Relaxed structures from a DFT study of Bi on Si's site in SiO2 (P3221)

They can include metastable forms and reference structures, such as a clean host or a free molecule. Learned potentials proposed many of the starting structures, and made any amorphous part.

A periodic cell (BiO48Si23, charge -1), relaxed in r2SCAN:
72
Lattice="-4.9196 -8.521 0 -9.8392 0 0 0 0 -10.8317" pbc="T T T"
Si -13.344 -6.161 -10.826
Si -6.183 -1.955 -10.74
O -11.815 -5.966 -10.332
O -6.869 -5.904 -10.23
O -9.536 -1.907 -10.228
O -4.677 -1.738 -10.21
O -2.21 -2.53 -9.758
O -9.279 -6.608 -9.676
O -7.147 -2.503 -9.558
O -4.427 -6.512 -9.524
Si -10.818 -6.667 -9.216
Si -3.622 -2.156 -9.072
O -11.197 -8.176 -8.961
Si -5.941 -6.313 -8.96
Si -8.67 -2.519 -8.989
O -9.231 -3.99 -8.585
O -6.412 -7.728 -8.341
O -4.099 -3.458 -8.258
O -3.458 -0.913 -8.075
O -10.96 -5.739 -7.85
O -6.002 -5.155 -7.834
O -8.854 -1.679 -7.652
Bi -12.873 -8.274 -7.453
Si -7.398 -8.45 -7.277
Si -10.087 -4.486 -7.292
Si -5.112 -4 -7.119
O -11.035 -3.344 -6.635
O -6.084 -2.821 -6.611
O -8.295 -7.359 -6.522
O -4.364 -7.024 -6.254
O -1.661 -0.777 -6.189
O -9.081 -4.93 -6.101
O -4.255 -4.493 -5.831
O -6.683 -0.342 -5.831
Si -11.051 -2.165 -5.516
Si -8.536 -6.262 -5.378
Si -6.144 -1.764 -5.371
Si -3.842 -5.955 -5.223
O -12.095 -5.952 -4.818
O -9.616 -1.895 -4.838
O -4.652 -1.632 -4.748
O -7.151 -5.922 -4.615
O -9.63 -6.805 -4.318
O -2.249 -2.58 -4.331
O -7.095 -2.408 -4.213
O -4.596 -6.286 -3.827
Si -11.089 -6.518 -3.68
Si -8.59 -2.237 -3.648
Si -3.668 -2.239 -3.631
Si -6.145 -6.368 -3.43
O -6.526 -7.865 -2.967
O -11.65 -7.847 -2.962
O -9.037 -3.641 -3.002
O -4.308 -3.548 -2.933
O -10.909 -5.414 -2.504
O -8.634 -1.069 -2.515
O -3.466 -1.129 -2.463
O -6.23 -5.319 -2.204
Si -9.967 -4.284 -1.858
Si -12.581 -8.501 -1.815
Si -7.449 -8.519 -1.815
Si -5.159 -4.199 -1.719
O -8.325 -7.34 -1.156
O -10.944 -3.168 -1.223
O -13.464 -7.369 -1.067
O -6.102 -3.115 -1.025
O -8.96 -4.845 -0.729
O -4.083 -4.816 -0.673
O -6.726 -0.668 -0.704
O -1.596 -0.641 -0.668
Si -10.993 -2.062 -0.051
Si -8.33 -6.16 -0.047

A periodic cell (BiO108Si53, charge -1), relaxed in r2SCAN:
162
Lattice="7.3794 -4.2605 -10.8317 0 8.521 -10.8317 7.3794 4.2605 10.8317" pbc="T T T"
O 8.01 5.584 -16.972
O 5.767 3.523 -16.947
Si 6.298 2.142 -16.32
O 7.737 2.38 -15.642
O 7.738 6.482 -14.581
Si 8.746 1.957 -14.457
Si 11.111 6.276 -14.494
Si 6.179 6.437 -14.207
O 8.202 0.594 -13.775
O 10.626 4.904 -13.802
O 5.735 4.986 -13.677
O 8.765 3.111 -13.317
O 11.223 7.393 -13.314
O 6.043 7.569 -13.054
Si 9.693 4.257 -12.66
Si 7.26 -0.026 -12.622
Si 4.797 4.241 -12.599
O 6.308 1.1 -11.967
O 8.758 5.378 -11.979
O 3.772 5.288 -11.928
O 8.215 -0.637 -11.472
O 5.745 3.613 -11.455
O 10.637 3.635 -11.499
O 3.225 7.78 -11.463
O 13.149 7.833 -11.508
O 8.167 7.903 -11.478
Si 6.258 2.231 -10.814
Si 3.738 6.425 -10.768
Si 8.702 6.52 -10.841
O 7.727 2.446 -10.196
O 5.224 6.632 -10.182
O 10.169 6.768 -10.213
O 10.192 1.74 -9.696
O 7.719 6.012 -9.666
O 12.63 6.004 -9.687
O 5.251 1.779 -9.637
O 2.758 5.89 -9.6
O 7.866 -2.383 -9.54
Si 6.36 -2.173 -8.962
Si 3.803 2.035 -8.976
Si 8.746 1.992 -9.029
Si 1.241 5.948 -9.031
Si 6.261 6.242 -9.013
Si 11.186 6.305 -9.044
O 3.723 8.976 -8.816
O 8.224 9.194 -8.456
O 8.249 0.642 -8.308
O 5.79 4.879 -8.292
O 10.687 4.941 -8.35
O 13.228 9.207 -8.347
O 8.811 3.159 -7.918
O 6.369 7.412 -7.91
O 11.281 7.486 -7.948
O 6.341 -1.035 -7.817
O 3.858 3.175 -7.835
O 1.099 6.786 -7.688
Bi 1.965 8.711 -7.44
Si 7.305 8.554 -7.278
Si 4.765 4.335 -7.165
Si 9.743 4.271 -7.228
Si 12.268 8.541 -7.224
Si 7.255 0.115 -7.139
O 11.2 1.081 -6.604
O 6.29 1.313 -6.637
O 13.689 5.264 -6.639
O 8.796 5.396 -6.578
O 3.829 5.516 -6.612
O 6.376 9.678 -6.604
O 11.366 9.67 -6.508
O 0.851 3.616 -6.085
O 10.656 3.599 -6.078
O 8.265 7.926 -6.13
O 3.333 -0.617 -6.008
O 5.627 3.726 -5.936
O 3.197 8.029 -5.866
O 8.104 -0.356 -5.848
Si 3.842 -1.996 -5.351
Si 11.148 2.2 -5.439
Si 1.363 2.266 -5.373
Si 6.213 2.333 -5.382
Si 8.753 6.547 -5.448
Si 3.758 6.617 -5.41
Si 8.495 -1.796 -5.169
O 10.083 -1.735 -4.799
O 12.597 2.435 -4.768
O 5.274 6.793 -4.839
O 10.216 6.757 -4.802
O 2.797 2.524 -4.685
O 7.673 2.575 -4.736
O 5.258 -1.7 -4.646
O 10.119 1.721 -4.285
O 12.66 5.932 -4.311
O 7.742 6.074 -4.284
O 5.188 10.302 -4.318
O 5.247 1.718 -4.237
O 2.846 5.971 -4.211
O 10.155 10.28 -4.242
Si 11.223 6.224 -3.652
Si 6.256 6.263 -3.688
Si 8.68 1.998 -3.607
Si 13.623 1.982 -3.606
Si 8.691 10.515 -3.602
Si 3.814 1.985 -3.545
O 5.718 4.864 -3.1
O 8.101 0.642 -2.958
O 13.138 0.588 -2.964
O 10.671 4.861 -2.99
O 8.181 9.121 -2.966
O 3.255 0.616 -2.904
O 6.318 7.318 -2.464
O 11.328 7.343 -2.493
O 3.966 3.075 -2.36
O 8.837 3.089 -2.422
O 13.687 3.104 -2.442
O 8.74 11.645 -2.449
Si 2.319 -0.039 -1.755
Si 12.199 -0.039 -1.81
Si 9.781 4.234 -1.794
Si 4.88 4.3 -1.843
Si 7.244 8.464 -1.821
Si 7.196 0.079 -1.736
O 3.92 5.42 -1.194
O 6.263 9.578 -1.196
O 1.416 1.106 -1.059
O 11.319 1.12 -1.111
O 6.412 1.319 -1.089
O 8.848 5.365 -1.129
O 10.758 3.63 -0.652
O 5.958 3.855 -0.721
O 8.18 7.844 -0.658
Si 1.45 2.296 0.039
Si 11.301 2.269 0.024
Si 6.476 2.506 -0.008
Si 3.81 6.529 -0.024
Si 8.703 6.482 0.03
Si 6.261 10.7 -0.035
O 12.777 2.52 0.637
O 2.949 2.571 0.563
O 7.977 2.649 0.572
O 7.741 10.841 0.577
O 10.144 6.748 0.704
O 5.253 6.793 0.656
O 10.336 1.803 1.242
O 5.524 2.155 1.22
O 7.674 5.943 1.157
Si 3.992 1.972 1.693
Si 8.841 2.05 1.804
Si 6.21 6.169 1.805
O 8.052 8.739 2.218
O 5.601 4.779 2.342
O 10.701 4.906 2.515
O 3.818 2.976 2.993
O 8.855 3.116 3.018
O 6.26 7.147 3.092
Si 4.731 4.177 3.571
Si 7.227 8.355 3.567
Si 9.777 4.264 3.669
O 8.828 5.382 4.323
O 5.741 3.647 4.723
Si 6.239 2.265 5.39
O 7.681 2.497 6.075
O 7.712 6.041 6.601

A periodic cell (BiO48Si23, charge -1), relaxed in r2SCAN:
72
Lattice="-4.9196 -8.521 0 -9.8392 0 0 0 0 -10.8317" pbc="T T T"
Si -13.394 -6.24 -10.826
Si -10.94 -1.952 -10.779
Si -6.083 -2.008 -10.826
O -11.899 -5.78 -10.392
O -6.923 -5.971 -10.252
O -4.591 -1.793 -10.239
O -9.474 -1.709 -10.175
O -9.385 -6.608 -9.771
O -4.492 -6.654 -9.565
O -7.052 -2.483 -9.625
O -2.113 -2.414 -9.605
Si -10.926 -6.515 -9.309
O -11.532 -7.961 -9.11
Si -5.983 -6.415 -8.995
Si -8.523 -2.257 -8.97
Si -3.602 -2.192 -9.032
O -9.131 -3.701 -8.504
O -6.563 -7.769 -8.329
O -4.105 -3.534 -8.298
O -10.893 -5.589 -7.939
O -6.008 -5.247 -7.865
O -3.579 -1.001 -7.946
O -8.508 -1.27 -7.723
Si -10.017 -4.364 -7.327
Si -7.488 -8.495 -7.223
Si -5.111 -4.098 -7.166
Bi -12.025 -8.385 -7.019
O -13.663 -7.095 -6.639
O -10.999 -3.272 -6.642
O -6.051 -2.914 -6.57
O -8.457 -7.437 -6.489
O -9.021 -4.91 -6.168
O -1.67 -0.743 -6.128
O -4.261 -4.646 -5.897
Si -10.977 -2.131 -5.485
Si -8.537 -6.242 -5.409
Si -3.715 -6.095 -5.4
Si -6.161 -2.206 -5.092
O -7.111 -0.929 -5.054
O -9.501 -1.932 -4.902
O -12.029 -5.979 -4.834
O -7.079 -6.033 -4.762
O -4.641 -1.858 -4.656
O -9.585 -6.651 -4.253
O -2.142 -2.583 -4.285
O -4.593 -6.621 -4.145
O -7.018 -3.107 -4.041
Si -8.441 -2.307 -3.722
Si -6.089 -6.513 -3.579
Si -11.051 -6.415 -3.613
Si -3.562 -2.346 -3.564
O -6.543 -7.957 -3.018
O -9.201 -3.555 -3.009
O -11.521 -7.76 -2.896
O -4.125 -3.708 -2.91
O -8.406 -1.13 -2.592
O -11.015 -5.288 -2.463
O -6.098 -5.44 -2.377
O -3.436 -1.216 -2.409
Si -5.128 -4.296 -1.78
Si -10.016 -4.198 -1.816
Si -7.535 -0.004 -1.837
Si -2.534 -0.02 -1.816
O -8.354 -7.341 -1.231
O -13.401 -7.453 -1.073
O -6.048 -3.163 -1.124
O -10.928 -3.099 -1.072
O -8.947 -4.833 -0.779
O -6.561 -0.686 -0.757
O -4.19 -4.914 -0.638
O -1.61 -0.571 -0.613
Si -8.375 -6.176 -0.103

A periodic cell (BiO48Si23, charge -3), relaxed in r2SCAN:
72
Lattice="-4.9196 -8.521 0 -9.8392 0 0 0 0 -10.8317" pbc="T T T"
Si -13.363 -6.173 -10.819
Si -6.222 -1.966 -10.62
O -9.521 -2.172 -10.399
O -11.834 -6.035 -10.315
O -6.899 -5.897 -10.203
O -4.683 -1.725 -10.192
O -2.24 -2.613 -9.877
O -9.308 -6.647 -9.722
O -4.447 -6.449 -9.521
O -7.143 -2.488 -9.404
Si -10.836 -6.74 -9.193
Si -3.603 -2.2 -9.098
Si -5.948 -6.312 -8.951
Si -8.723 -2.429 -8.997
O -11.155 -8.249 -8.912
O -9.142 -3.91 -8.463
O -6.365 -7.748 -8.35
O -4.125 -3.465 -8.265
O -3.348 -0.961 -8.118
O -10.88 -5.742 -7.877
O -9.105 -1.329 -7.939
O -6.023 -5.183 -7.812
Si -7.317 -8.5 -7.283
Si -10.022 -4.524 -7.254
Bi -12.546 -8.454 -7.06
Si -5.078 -4.068 -7.072
O -8.201 -7.382 -6.55
O -10.991 -3.4 -6.605
O -5.995 -2.956 -6.407
O -1.666 -0.854 -6.165
O -9.027 -5 -6.07
O -4.082 -4.838 -6.056
O -14.135 -7.529 -5.672
Si -11.02 -2.226 -5.49
Si -8.366 -6.295 -5.371
Si -6.133 -1.488 -5.413
Si -3.708 -6.153 -5.156
O -11.068 -8.319 -5.019
O -4.534 -1.696 -4.903
O -11.958 -6.041 -4.847
O -9.575 -1.96 -4.847
O -6.92 -5.913 -4.739
O -2.205 -2.655 -4.301
O -9.278 -6.84 -4.184
O -7.029 -2.196 -4.173
Si -10.929 -6.952 -3.906
O -4.449 -5.981 -3.702
Si -3.645 -2.198 -3.696
Si -8.533 -2.204 -3.639
Si -6.004 -6.269 -3.451
O -6.348 -7.771 -2.953
O -8.935 -3.627 -2.997
O -4.356 -3.366 -2.839
O -11.538 -7.872 -2.679
O -10.759 -5.591 -2.744
O -3.383 -0.998 -2.636
O -8.688 -1.039 -2.503
O -6.261 -5.232 -2.228
Si -9.951 -4.447 -2.027
Si -7.317 -8.509 -1.892
Si -5.17 -4.149 -1.691
Si -7.701 -0.004 -1.733
O -10.996 -3.373 -1.353
O -8.185 -7.408 -1.119
O -13.555 -7.402 -1.02
O -6.123 -3.156 -0.878
O -8.97 -4.937 -0.815
O -1.52 -0.806 -0.815
O -4.063 -4.826 -0.707
O -6.887 -0.741 -0.56
Si -10.991 -2.253 -0.195
Si -8.333 -6.196 -0.066

A periodic cell (BiO108Si53, charge -2, atomic moments summing to 0.6 μB), relaxed in r2SCAN:
162
Lattice="7.3794 -4.2605 -10.8317 0 8.521 -10.8317 7.3794 4.2605 10.8317" pbc="T T T"
Bi 8.939 4.417 -17.952
O 5.792 3.529 -17.016
Si 6.28 2.131 -16.36
O 7.705 2.408 -15.673
O 7.754 6.13 -15.096
Si 8.753 1.963 -14.525
Si 11.137 6.335 -14.492
Si 6.289 6.296 -14.45
O 10.596 4.958 -13.855
O 8.206 0.6 -13.845
O 5.823 4.89 -13.804
O 8.779 3.115 -13.38
O 6.288 7.418 -13.287
O 11.256 7.394 -13.265
Si 7.262 0.01 -12.679
Si 4.872 4.256 -12.661
Si 9.684 4.273 -12.72
O 6.321 1.16 -12.051
O 3.898 5.375 -12.046
O 8.725 5.385 -12.038
O 10.621 3.641 -11.557
O 8.198 -0.595 -11.521
O 5.784 3.642 -11.474
O 3.217 7.814 -11.463
O 8.104 7.878 -11.431
O 13.125 7.902 -11.436
Si 8.714 -1.949 -10.805
Si 6.236 2.226 -10.836
Si 3.725 6.425 -10.818
Si 8.648 6.479 -10.85
O 10.111 6.722 -10.219
O 7.667 2.381 -10.128
O 5.164 6.671 -10.129
O 2.696 5.786 -9.761
O 7.654 -2.364 -9.667
O 5.166 1.725 -9.748
O 10.149 1.784 -9.703
O 7.657 5.947 -9.696
O 12.578 5.966 -9.723
Si 11.141 6.249 -9.069
Si 6.219 -2.101 -8.972
Si 8.712 1.933 -8.973
Si 3.755 1.968 -9.022
Si 1.272 5.925 -8.989
Si 6.212 6.178 -9.007
O 3.156 9.06 -8.541
O 5.765 4.771 -8.366
O 10.629 4.895 -8.374
O 8.16 9.088 -8.416
O 13.094 9.27 -8.338
O 8.352 0.564 -8.246
O 11.247 7.414 -7.957
O 6.189 -0.942 -7.865
O 8.771 3.126 -7.879
O 6.336 7.299 -7.851
O 3.854 3.069 -7.85
O 1.353 6.509 -7.528
Si 4.785 4.221 -7.191
Si 9.707 4.245 -7.22
Si 7.239 8.473 -7.231
Si 12.188 8.512 -7.248
Si 7.4 -0.099 -7.064
O 8.359 -1.668 -6.947
O 6.383 1.238 -6.735
O 13.668 5.245 -6.666
O 11.235 1.094 -6.594
O 3.895 5.413 -6.622
O 6.334 9.632 -6.582
O 8.779 5.378 -6.546
O 11.224 9.553 -6.484
O 0.835 3.569 -6.169
O 3.267 -0.692 -6.091
O 10.667 3.611 -6.087
O 8.208 7.886 -6.072
O 5.664 3.621 -5.983
O 3.363 7.986 -6.001
Si 6.255 2.202 -5.465
Si 3.804 6.578 -5.484
Si 3.79 -2.041 -5.392
O 7.971 -0.02 -5.433
Si 1.339 2.224 -5.443
Si 11.157 2.217 -5.438
Si 8.725 6.516 -5.401
Si 8.642 -1.522 -5.344
O 5.252 -1.788 -4.778
O 10.167 -1.55 -4.785
O 2.794 2.447 -4.794
O 12.612 2.443 -4.778
O 5.296 6.683 -4.809
O 10.198 6.76 -4.789
O 7.641 2.574 -4.711
O 12.637 5.939 -4.355
O 5.238 1.628 -4.315
O 10.139 1.76 -4.274
O 2.83 5.961 -4.3
O 5.222 10.345 -4.288
O 7.757 6.04 -4.203
O 10.167 10.308 -4.202
Si 11.22 6.233 -3.652
Si 3.813 1.942 -3.639
Si 8.678 1.999 -3.625
Si 13.631 1.99 -3.615
Si 6.26 6.242 -3.621
Si 8.689 10.532 -3.6
O 10.676 4.879 -2.971
O 8.181 9.133 -2.982
O 3.242 0.601 -2.936
O 13.152 0.608 -2.939
O 5.779 4.864 -2.938
O 8.228 0.661 -2.846
O 3.908 3.088 -2.499
O 8.788 3.137 -2.471
O 13.683 3.134 -2.477
O 6.289 7.385 -2.464
O 11.354 7.357 -2.502
O 8.717 11.657 -2.439
Si 2.306 -0.013 -1.764
Si 7.217 0.025 -1.775
Si 12.201 -0.001 -1.78
Si 4.794 4.25 -1.822
Si 9.71 4.272 -1.822
Si 7.238 8.514 -1.822
O 6.255 1.156 -1.154
O 11.27 1.16 -1.159
O 3.833 5.395 -1.209
O 8.78 5.423 -1.189
O 6.342 9.689 -1.183
O 1.4 1.141 -1.1
O 8.167 7.886 -0.665
O 5.701 3.656 -0.625
O 10.615 3.653 -0.637
Si 3.752 6.524 -0.051
Si 6.2 2.268 0.023
Si 11.158 2.279 0.003
Si 8.66 6.508 0.004
Si 6.27 10.766 0.024
O 7.688 2.477 0.623
O 2.797 2.595 0.631
O 5.209 6.771 0.605
O 12.591 2.563 0.655
O 10.094 6.75 0.686
O 7.686 10.964 0.755
O 10.145 1.735 1.144
O 7.625 5.943 1.111
O 5.222 1.771 1.186
Si 3.722 1.925 1.812
Si 8.68 1.955 1.783
Si 6.166 6.165 1.763
O 7.964 8.711 2.111
O 5.604 4.758 2.308
O 10.602 4.838 2.433
O 3.826 3.012 3.022
O 8.751 3.059 2.961
O 6.213 7.14 3.056
Si 7.206 8.348 3.502
Si 4.754 4.188 3.567
Si 9.697 4.197 3.601
O 8.757 5.312 4.278
O 5.782 3.644 4.699
Si 6.249 2.259 5.378
O 7.705 2.49 6.044
O 7.713 6.04 6.574

A periodic cell (BiO48Si23, charge -2, atomic moments summing to 0.7 μB), relaxed in r2SCAN:
72
Lattice="-4.9196 -8.521 0 -9.8392 0 0 0 0 -10.8317" pbc="T T T"
Si -13.365 -6.23 -10.784
Si -6.126 -1.908 -10.679
O -9.412 -2.393 -10.635
O -11.842 -6.06 -10.287
O -6.901 -5.811 -10.23
O -4.598 -1.703 -10.195
O -2.145 -2.586 -9.848
O -9.289 -6.555 -9.682
O -4.492 -6.549 -9.527
O -7.115 -2.382 -9.492
Si -10.814 -6.689 -9.155
Si -8.724 -2.402 -9.157
Si -3.528 -2.204 -9.1
Si -5.985 -6.287 -8.963
O -11.072 -8.219 -8.889
O -6.524 -7.669 -8.357
O -9.038 -3.826 -8.422
O -9.373 -1.191 -8.391
O -4.058 -3.52 -8.34
O -3.328 -1.041 -8.023
O -10.871 -5.639 -7.883
O -6.008 -5.128 -7.832
Bi -12.708 -8.511 -7.262
Si -9.982 -4.442 -7.265
Si -7.347 -8.487 -7.246
Si -5.039 -4.018 -7.148
O -10.942 -3.311 -6.608
O -5.9 -2.787 -6.559
O -8.292 -7.43 -6.491
O -4.434 -7.278 -6.149
O -9.041 -4.976 -6.056
O -1.618 -0.766 -6.11
O -4.142 -4.652 -5.96
Si -10.933 -2.146 -5.485
O -6.252 -0.224 -5.54
Si -8.479 -6.315 -5.361
Si -3.811 -6.112 -5.299
Si -5.923 -1.745 -5.282
O -12.047 -6.132 -4.953
O -9.446 -1.883 -4.91
O -4.413 -1.8 -4.705
O -7.077 -5.958 -4.633
O -9.522 -6.859 -4.26
O -2.029 -2.621 -4.236
O -6.956 -2.428 -4.19
Si -11.053 -6.641 -3.786
O -4.519 -6.214 -3.833
Si -8.471 -2.256 -3.676
Si -3.461 -2.31 -3.542
Si -6.061 -6.332 -3.432
O -9.004 -3.647 -3.06
O -11.602 -7.882 -2.923
O -6.407 -7.823 -2.918
O -4.155 -3.563 -2.811
O -10.947 -5.432 -2.698
O -8.565 -1.105 -2.529
O -3.311 -1.138 -2.437
O -6.18 -5.256 -2.231
Si -10.011 -4.342 -2.004
Si -7.631 -0.001 -1.799
Si -2.382 -0.01 -1.78
Si -5.099 -4.187 -1.657
O -11.092 -3.276 -1.422
O -13.475 -7.411 -1.066
O -8.209 -7.423 -1.065
O -9.034 -4.968 -0.881
O -6.034 -3.101 -0.947
O -1.416 -0.713 -0.696
O -6.688 -0.65 -0.673
O -4.068 -4.861 -0.611
Si -10.949 -2.221 -0.205
Si -8.341 -6.162 -0.06

A periodic cell (BiO108Si53, charge -2, atomic moments summing to 0.7 μB), relaxed in r2SCAN:
162
Lattice="7.3794 -4.2605 -10.8317 0 8.521 -10.8317 7.3794 4.2605 10.8317" pbc="T T T"
O 5.702 3.568 -16.903
O 7.866 5.424 -16.885
Si 6.291 2.214 -16.284
O 7.771 2.408 -15.678
O 7.707 6.526 -14.577
Si 8.775 1.982 -14.481
Si 11.065 6.259 -14.535
Si 6.145 6.463 -14.229
O 8.207 0.623 -13.803
O 10.609 4.937 -13.745
O 5.678 5.031 -13.663
O 11.13 7.453 -13.415
O 8.746 3.128 -13.331
O 5.998 7.603 -13.084
Si 7.274 0.01 -12.637
Si 4.754 4.302 -12.561
Si 9.662 4.265 -12.646
O 6.316 1.133 -11.974
O 8.706 5.364 -11.959
O 3.748 5.331 -11.852
O 13.082 7.76 -11.625
O 8.231 -0.6 -11.489
O 5.738 3.65 -11.459
O 10.589 3.623 -11.484
O 3.236 7.854 -11.543
O 8.131 7.898 -11.5
Si 6.243 2.265 -10.821
Si 8.659 6.521 -10.842
Si 3.693 6.537 -10.745
O 7.709 2.473 -10.19
O 5.189 6.716 -10.167
O 10.13 6.765 -10.215
O 12.607 5.975 -9.782
O 10.174 1.721 -9.71
O 5.212 1.825 -9.658
O 7.669 6.028 -9.669
O 7.79 -2.361 -9.592
O 2.657 6.122 -9.586
Si 1.057 6.19 -9.244
Si 11.189 6.285 -9.086
Si 6.307 -2.17 -8.991
Si 8.732 1.991 -9.037
Si 3.759 2.084 -9.002
Si 6.216 6.279 -9.011
O 3.663 8.907 -8.847
O 0.469 7.411 -8.452
O 10.704 4.903 -8.404
O 8.235 9.179 -8.386
O 13.089 9.263 -8.369
O 8.22 0.645 -8.326
O 5.721 4.909 -8.322
O 11.292 7.432 -7.957
O 6.288 -1.021 -7.856
O 3.799 3.216 -7.853
O 8.814 3.155 -7.92
O 6.365 7.409 -7.878
Si 9.757 4.277 -7.261
Si 7.235 0.086 -7.165
Si 4.705 4.378 -7.177
Bi 2.055 8.538 -7.249
Si 7.288 8.542 -7.226
Si 12.224 8.541 -7.227
O 11.185 1.098 -6.601
O 6.282 1.286 -6.636
O 13.664 5.332 -6.595
O 8.845 5.441 -6.629
O 3.79 5.565 -6.602
O 6.357 9.677 -6.585
O 11.272 9.64 -6.505
O 0.816 3.646 -6.102
O 10.651 3.621 -6.088
O 8.219 7.905 -6.052
O 3.321 -0.613 -6.048
O 5.595 3.717 -5.989
O 8.089 -0.451 -5.913
O 3.597 8.175 -5.596
Si 3.799 -1.999 -5.37
Si 11.13 2.221 -5.443
Si 1.339 2.301 -5.399
Si 6.185 2.337 -5.414
Si 8.795 6.529 -5.437
Si 3.876 6.65 -5.356
Si 8.434 -1.901 -5.212
O 10.03 -1.823 -4.855
O 5.434 6.506 -4.898
O 12.577 2.477 -4.774
O 7.646 2.585 -4.768
O 10.263 6.779 -4.813
O 5.223 -1.706 -4.678
O 2.775 2.576 -4.718
O 5.216 1.745 -4.259
O 10.092 1.747 -4.293
O 5.18 10.34 -4.287
O 7.88 5.93 -4.246
O 2.889 6 -4.196
O 12.701 6.007 -4.229
O 10.122 10.309 -4.236
Si 6.372 6.091 -3.689
Si 3.78 2.018 -3.577
Si 8.648 2.029 -3.624
Si 13.61 2.019 -3.618
Si 11.237 6.279 -3.617
Si 8.651 10.541 -3.608
O 3.195 0.648 -2.976
O 13.101 0.63 -2.992
O 5.826 4.727 -3.029
O 10.685 4.909 -2.963
O 8.126 9.157 -2.961
O 8.061 0.694 -2.946
O 8.81 3.145 -2.467
O 13.693 3.141 -2.456
O 6.358 7.217 -2.541
O 11.276 7.405 -2.459
O 8.694 11.692 -2.481
O 3.925 3.083 -2.369
Si 12.137 -0.032 -1.878
Si 7.157 8.437 -1.877
Si 2.279 0.008 -1.801
Si 4.872 4.266 -1.812
Si 9.755 4.267 -1.806
Si 7.154 0.094 -1.744
O 5.997 9.449 -1.377
O 3.921 5.433 -1.229
O 1.372 1.146 -1.106
O 11.284 1.119 -1.133
O 6.353 1.306 -1.066
O 8.817 5.387 -1.136
O 10.7 3.624 -0.663
O 8.073 7.842 -0.68
O 5.873 3.818 -0.628
Si 6.155 10.583 -0.227
Si 1.413 2.304 0.033
Si 11.255 2.264 0.007
Si 3.791 6.519 -0.037
Si 8.664 6.516 0.009
Si 6.397 2.458 0.057
O 7.717 10.492 0.115
O 2.909 2.542 0.572
O 12.723 2.546 0.606
O 7.911 2.603 0.604
O 5.236 6.79 0.628
O 10.112 6.805 0.666
O 10.29 1.784 1.219
O 7.669 5.979 1.168
O 5.461 2.094 1.282
Si 3.906 1.916 1.737
Si 8.811 2.029 1.82
Si 6.201 6.223 1.799
O 8.111 9.016 2.324
O 5.619 4.845 2.387
O 10.657 4.948 2.48
O 3.797 3.007 2.977
O 8.839 3.134 2.997
O 6.276 7.291 3.009
Si 4.711 4.189 3.563
Si 9.758 4.286 3.644
Si 7.232 8.48 3.557
O 8.814 5.402 4.312
O 5.708 3.651 4.722
Si 6.206 2.273 5.394
O 7.659 2.517 6.054
O 7.693 6.066 6.578

A periodic cell (BiO48Si23, charge -2, atomic moments summing to 0.7 μB), relaxed in r2SCAN:
72
Lattice="-4.9196 -8.521 0 -9.8392 0 0 0 0 -10.8317" pbc="T T T"
Si -13.412 -6.244 -10.784
Si -6.177 -1.901 -10.667
O -9.475 -2.292 -10.622
O -11.897 -6.062 -10.268
O -6.966 -5.869 -10.231
O -4.647 -1.707 -10.184
O -2.19 -2.577 -9.826
O -9.352 -6.638 -9.707
O -4.548 -6.606 -9.546
O -7.178 -2.386 -9.494
Si -10.872 -6.736 -9.16
Si -8.782 -2.41 -9.15
Si -3.584 -2.214 -9.087
Si -6.036 -6.343 -8.975
O -11.176 -8.263 -8.922
O -9.123 -3.87 -8.497
O -6.557 -7.725 -8.352
O -4.105 -3.545 -8.348
O -9.406 -1.253 -8.288
O -3.399 -1.06 -7.997
O -10.89 -5.711 -7.867
O -6.049 -5.178 -7.853
Si -10.013 -4.484 -7.293
Bi -12.747 -8.518 -7.222
Si -5.091 -4.06 -7.166
Si -2.466 -0.005 -7.23
O -10.971 -3.363 -6.612
O -5.976 -2.842 -6.583
O -8.298 -7.45 -6.466
O -4.473 -7.331 -6.074
O -9.023 -4.978 -6.106
O -1.661 -0.822 -6.105
O -4.19 -4.691 -5.982
O -6.219 -0.26 -5.557
Si -10.958 -2.198 -5.488
Si -8.486 -6.305 -5.368
Si -3.845 -6.127 -5.281
Si -5.946 -1.793 -5.308
O -12.076 -6.136 -4.95
O -9.47 -1.931 -4.918
O -4.425 -1.911 -4.766
O -7.09 -5.942 -4.634
O -9.545 -6.811 -4.265
O -2.042 -2.674 -4.227
O -6.977 -2.439 -4.191
Si -11.073 -6.614 -3.777
O -4.534 -6.18 -3.804
Si -8.492 -2.267 -3.676
Si -3.484 -2.337 -3.562
Si -6.082 -6.313 -3.424
O -9.023 -3.641 -3.019
O -11.61 -7.868 -2.927
O -6.422 -7.807 -2.919
O -4.179 -3.551 -2.77
O -10.983 -5.408 -2.688
O -8.587 -1.088 -2.558
O -3.36 -1.101 -2.525
O -6.224 -5.243 -2.221
Si -10.051 -4.322 -1.977
Si -12.572 -8.515 -1.816
Si -7.369 -8.51 -1.821
Si -5.141 -4.182 -1.636
O -11.135 -3.255 -1.401
O -13.5 -7.41 -1.082
O -8.291 -7.392 -1.138
O -6.081 -3.103 -0.927
O -9.101 -4.946 -0.827
O -6.716 -0.652 -0.69
O -1.535 -0.696 -0.697
O -4.121 -4.868 -0.589
Si -11.018 -2.187 -0.194
Si -8.41 -6.183 -0.068
